Relaxed structures: TaS2

Sheets with different numbers of (0001) layers were taken from layered TaS2, stacked as in the bulk. Each sheet stands free in vacuum, and its atoms and in-plane lattice relaxed.

A sheet of TaS2 (P63/mmc), 5 layers, relaxed in PBE+D3(BJ) (GPAW):
15
Lattice="3.3034 0 0 -1.6517 2.8608 0 0 0 40.1946" pbc="T T F"
S 0 1.907 6.503
Ta 1.652 0.954 8.08
S 0 1.907 9.645
S 1.652 0.954 12.525
Ta 0 1.907 14.093
S 1.652 0.954 15.66
S 0 1.907 18.53
Ta 1.652 0.954 20.097
S 0 1.907 21.665
S 1.652 0.954 24.534
Ta 0 1.907 26.101
S 1.652 0.954 27.67
S 0 1.907 30.55
Ta 1.652 0.954 32.115
S 0 1.907 33.692
